Relaxed structures: MgSc

A uniaxial stress strained MgSc along [110]. Positive strain is tensile. The atoms and the rest of the lattice relaxed, so that the only stress is the imposed one.

MgSc (Pm-3m), -1.6% uniaxial strain along [110], relaxed in r2SCAN (VASP):
{"group": "Cmmm", "cell": {"a": 5.006, "b": 5.061, "c": 3.647}, "sites": [["Mg", "2c", 0, 0.5, 0.5], ["Sc", "2a", 0, 0, 0]]}

MgSc (Pm-3m), -1.6% uniaxial strain along [110], relaxed in PBEsol (GPAW):
{"group": "Cmmm", "cell": {"a": 4.954, "b": 5.002, "c": 3.617}, "sites": [["Mg", "2c", 0, 0.5, 0.5], ["Sc", "2a", 0, 0, 0]]}

MgSc (Pm-3m), -1.6% uniaxial strain along [110], relaxed in PBE (VASP):
{"group": "Cmmm", "cell": {"a": 5.006, "b": 5.057, "c": 3.653}, "sites": [["Mg", "2c", 0, 0.5, 0.5], ["Sc", "2a", 0, 0, 0]]}

MgSc (Pm-3m), -0.8% uniaxial strain along [110], relaxed in r2SCAN (VASP):
{"group": "Cmmm", "cell": {"a": 5.047, "b": 5.074, "c": 3.622}, "sites": [["Mg", "2c", 0, 0.5, 0.5], ["Sc", "2a", 0, 0, 0]]}

MgSc (Pm-3m), -0.8% uniaxial strain along [110], relaxed in PBEsol (GPAW):
{"group": "Cmmm", "cell": {"a": 4.994, "b": 5.019, "c": 3.587}, "sites": [["Mg", "2c", 0, 0.5, 0.5], ["Sc", "2a", 0, 0, 0]]}

MgSc (Pm-3m), -0.8% uniaxial strain along [110], relaxed in PBE (VASP):
{"group": "Cmmm", "cell": {"a": 5.047, "b": 5.073, "c": 3.624}, "sites": [["Mg", "2c", 0, 0.5, 0.5], ["Sc", "2a", 0, 0, 0]]}

MgSc (Pm-3m), +0.8% uniaxial strain along [110], relaxed in r2SCAN (VASP):
{"group": "Cmmm", "cell": {"a": 5.101, "b": 5.128, "c": 3.573}, "sites": [["Mg", "2c", 0, 0.5, 0.5], ["Sc", "2a", 0, 0, 0]]}

MgSc (Pm-3m), +0.8% uniaxial strain along [110], relaxed in PBEsol (GPAW):
{"group": "Cmmm", "cell": {"a": 5.048, "b": 5.075, "c": 3.535}, "sites": [["Mg", "2c", 0, 0.5, 0.5], ["Sc", "2a", 0, 0, 0]]}

MgSc (Pm-3m), +0.8% uniaxial strain along [110], relaxed in PBE (VASP):
{"group": "Cmmm", "cell": {"a": 5.101, "b": 5.128, "c": 3.573}, "sites": [["Mg", "2c", 0, 0.5, 0.5], ["Sc", "2a", 0, 0, 0]]}

MgSc (Pm-3m), +1.6% uniaxial strain along [110], relaxed in r2SCAN (VASP):
{"group": "Cmmm", "cell": {"a": 5.114, "b": 5.169, "c": 3.551}, "sites": [["Mg", "2c", 0, 0.5, 0.5], ["Sc", "2a", 0, 0, 0]]}

MgSc (Pm-3m), +1.6% uniaxial strain along [110], relaxed in PBEsol (GPAW):
{"group": "Cmmm", "cell": {"a": 5.061, "b": 5.115, "c": 3.513}, "sites": [["Mg", "2c", 0, 0.5, 0.5], ["Sc", "2a", 0, 0, 0]]}

MgSc (Pm-3m), +1.6% uniaxial strain along [110], relaxed in PBE (VASP):
{"group": "Cmmm", "cell": {"a": 5.112, "b": 5.169, "c": 3.552}, "sites": [["Mg", "2c", 0, 0.5, 0.5], ["Sc", "2a", 0, 0, 0]]}

MgSc (Pm-3m), +1.6% uniaxial strain along [110], other dimensions held, relaxed in r2SCAN (VASP):
{"group": "Cmmm", "cell": {"a": 5.087, "b": 5.169, "c": 3.597}, "sites": [["Mg", "2c", 0, 0.5, 0.5], ["Sc", "2a", 0, 0, 0]]}

MgSc (Pm-3m), +1.6% uniaxial strain along [110], other dimensions held, relaxed in PBEsol (GPAW):
{"group": "Cmmm", "cell": {"a": 5.034, "b": 5.115, "c": 3.56}, "sites": [["Mg", "2c", 0, 0.5, 0.5], ["Sc", "2a", 0, 0, 0]]}

MgSc (Pm-3m), +1.6% uniaxial strain along [110], other dimensions held, relaxed in PBE (VASP):
{"group": "Cmmm", "cell": {"a": 5.087, "b": 5.169, "c": 3.597}, "sites": [["Mg", "2c", 0, 0.5, 0.5], ["Sc", "2a", 0, 0, 0]]}
